WCo3Al2 (P4/mmm)

The starting structure is a calculated one from the Alexandria database (agm005788037).

How was it computed?
VASP relaxed the cell in r2SCAN, with PBE PAW potentials (Al, Co, W_sv), a 450 eV cutoff, Gaussian smearing of 0.1 eV. That geometry also served for the hybrid HSE06 (VASP). A copy was also relaxed with PBEsol (VASP).

Computing times, on virtual CPUs of a shared Intel Xeon server
Method | k-points | One run
r2SCAN (VASP) | 14×14×4 | not given
PBEsol (VASP) | 14×14×4 | not given
MS2 (GPAW) | 14×14×4 | 2.3 min on 6 CPUs
TM (VASP) | 14×14×4 | not given
HSE06 (VASP) | 12×12×4 | not given
RPA@r2SCAN (VASP) | n/a | not given
PBEsol+DMFT (w2dynamics) | 20×20×6 | not given
One run is the wall time to compute the 6-atom cell from scratch, at fixed geometry with those k-points, plus any analysis of its bands, orbitals and charges, which differs between methods. HSE06 (VASP) takes its exact exchange from every second k-point along each axis. The RPA's time for a cell covers about twenty starts of its program, on the primitive cell and several k-meshes, which count as one run. DMFT's k-points and times are for primitive cells, which can have fewer atoms, and one run covers its bands and all the iterations of its loop.

The properties listed below are for a state with no moment on Co. Optical values are for the mean permittivity over polarisations, from direct transitions, broadened by 0.1 eV or more, and lack excitons, local fields and phonons. They have a k-mesh of their own (36×36×10), which can leave them a few per cent off. Free electrons have Gaussian fillings of 0.2 eV here, and an assumed damping of 0.1 eV. In tests on known metals, the reflectance of orange or red light was typically 5 points off, but up to 30 in coloured ones such as copper and gold. In tests on known crystals, the index and extinction at 193 nm were typically 0.1 off, and at times 0.6. HSE06 tends to make a metal's bands too wide and its moments too large, so a GGA is often nearer to measurement. The density of states is a broadened average over interpolated bands, and can be 20% or more from the value at the Fermi level itself.

Where are the atoms?
The crystal is tetragonal (P4/mmm). Its primitive cell in POSCAR format:
WCo3Al2
1.0
2.7415 0 0
0 2.7415 0
0 0 9.3621
Al Co W
2 3 1
Direct
0 0 0.3448
0 0 0.6552
0.5 0.5 0.5
0.5 0.5 0.1882
0.5 0.5 0.8118
0 0 0

What does the calculation predict?
Property | Method and value
Formation energy (eV/atom) | r2SCAN gives −0.315, PBEsol gives −0.417
Volume per atom (Å³) | r2SCAN gives 11.73, PBEsol gives 11.69
Reflectance at 589 nm (%) | r2SCAN gives 54.4, PBEsol gives 56.3
Refractive index at 589 nm | r2SCAN gives 3.50, PBEsol gives 3.29
Extinction coefficient at 193 nm | r2SCAN gives 2.37, PBEsol gives 2.42
Density of states at E_F (states/eV per atom) | r2SCAN gives 0.40, HSE06 gives 0.13, PBEsol gives 0.47

It has no band gap in r2SCAN, and the states at the Fermi level are mainly Co d. It has none in HSE06 either. The force field EAM disagrees on the volume per atom, giving 13.92 Å³. Dynamical mean-field theory (PBEsol+DMFT in w2dynamics; U = 7.3 eV and J = 0.88 eV on Co d) describes the paramagnet at 600 K. Such results depend on U and J. The paramagnet is a Fermi liquid. It has a mass enhancement of 1.4 and no large unscreened d moment.

What is known of its stability?
At 0 K, the machine-learned potential MACE-MPA-0 finds no imaginary vibration in a supercell of 24 atoms. The RPA's numerical error is about 5 meV per atom in a crystal with a clear gap and 15 in one without, or at times three times that, so it doesn't resolve smaller differences. Its formation energies count from magnetic elements whose own energies can be 0.1 to 0.2 eV per atom off. In RPA@r2SCAN (VASP), at the r2SCAN geometry, this crystal's formation energy from the elements is −0.279 eV/atom.